Relaxed structures: SnSe

In SnSe, every Se atom was replaced by S or Te. Each began in the structure of SnSe, and the atoms and the lattice relaxed within its symmetry.

SnS (Fm-3m), held on the lattice of SnSe, relaxed in PW91 (GPAW):
{"group": "Fm-3m", "cell": {"a": 6.048}, "sites": [["S", "4b", 0, 0, 0.5], ["Sn", "4a", 0, 0, 0]]}
